Relaxed structures: Ta2O5

Films of Ta2O5 with (001) faces were cut to different thicknesses. Each has the bulk's composition, and bare surfaces. The in-plane lattice was held at the bulk's, and all atoms relaxed.

The (001) surface of Ta2O5 (C2/c), 8.1 Å film, relaxed in r2SCAN (VASP):
21
Lattice="6.869 0.0007 0 -1.7287 4.5557 0 0 0 20.8124" pbc="T T F"
O 3.194 0.746 5.831
O 3.336 3.745 7.142
O -0.454 3.931 7.427
Ta 1.494 4.469 7.355
Ta 4.865 3.066 8.055
O 3.501 1.47 8.462
O 6.018 1.642 8.82
O 1.612 3.327 9.244
O 4.34 3.628 9.755
Ta 2.659 2.25 10.234
O 1.453 0.782 10.406
Ta 6.447 1.082 10.579
O 4.275 0.997 11.057
O -0.354 2.581 11.568
O 2.607 2.954 11.992
O 4.605 4.495 12.35
Ta 4.255 0.229 12.757
O 0.792 4.404 13.386
Ta -1.022 3.514 13.457
O 4.948 1.751 13.671
O -1.553 4.156 14.982

The (001) surface of Ta2O5 (C2/c), 10.7 Å film, relaxed in r2SCAN (VASP):
28
Lattice="6.869 0.0007 0 -1.7287 4.5557 0 0 0 23.4981" pbc="T T F"
O 3.131 0.809 5.814
O 3.31 3.879 7.131
Ta 3.186 0.026 7.362
O -0.504 4.091 7.468
Ta 4.815 3.233 8.083
O 3.473 1.588 8.458
O 5.964 1.792 8.825
O 1.61 3.385 9.203
O 4.288 3.805 9.78
Ta 2.586 2.261 10.235
O 1.297 0.92 10.429
Ta 6.241 1.203 10.594
O 4.278 1.213 11.082
O -0.456 2.809 11.575
O 2.399 3.14 11.923
O 6.262 0.181 12.416
Ta 4.3 0.191 12.905
O 2.375 0.474 13.069
Ta -0.643 3.688 13.263
O 4.524 2.145 13.718
O 0.333 2.564 14.295
O 2.848 4.157 14.673
O -1.53 4.361 15.041
Ta 3.997 2.716 15.415
O 2.447 1.858 16.03
Ta 0.486 1.367 16.136
O 5.502 2.071 16.367
O 0.54 0.584 17.684
